Tetragonal V5Ir4Pd from first principles

This crystal was derived from Nb5Ir4Pd (P4/mmm) by replacing Nb by V.

Method
We optimised the atoms and lattice with plane-wave r2SCAN in VASP, keeping the symmetry. For comparison we relaxed it with PBEsol (VASP), the machine-learned potential PET-MAD-S 1.6 and optPBE-vdW (VASP).

Computing times, on virtual CPUs of a shared Intel Xeon server
Method | k-points | One run
r2SCAN (VASP) | 11×11×2 | 4.7 min on 4 CPUs
PBEsol (VASP) | 11×11×2 | 3.1 min on 2 CPUs
optPBE-vdW (VASP) | 11×11×2 | 2.9 min on 4 CPUs
PET-MAD-S 1.6 | n/a | under 1 s on 1 CPU
One run is the wall time to compute the 10-atom cell from scratch, at fixed geometry with those k-points, plus any analysis of its bands, orbitals and charges, which differs between methods.

optPBE-vdW is a nonlocal van der Waals functional whose exchange was fitted to molecular dimers. The density of states is a broadened average over interpolated bands, and can be 20% or more from the value at the Fermi level itself.

Structure
The crystal is tetragonal (P4/mmm). Its primitive cell in extended XYZ format, in Å:
10
Lattice="0 2.7314 0 0 0 2.7314 18.4562 0 0" pbc="T T T"
V 0 0 0
V 3.657 0 0
V 14.799 0 0
V 7.289 0 0
V 11.167 0 0
Pd 9.228 1.366 1.366
Ir 1.824 1.366 1.366
Ir 16.633 1.366 1.366
Ir 5.501 1.366 1.366
Ir 12.956 1.366 1.366

Stability
At 0 K, PET-MAD-S 1.6 finds no imaginary vibration at the zone centre.

Properties
Method | Formation energy (eV/atom) | Volume per atom (Å³) | Bulk modulus (GPa) | Density of states at E_F (states/eV per atom)
r2SCAN | −0.501 | 13.77 | n/a | 1.02
PBEsol | −0.458 | 13.52 | n/a | 1.07
PET-MAD-S 1.6 | −0.480 | 13.79 | 232 | n/a
optPBE-vdW | −0.458 | 14.10 | n/a | 1.14

It has no band gap in r2SCAN, and the states at the Fermi level are mainly V d and Ir d.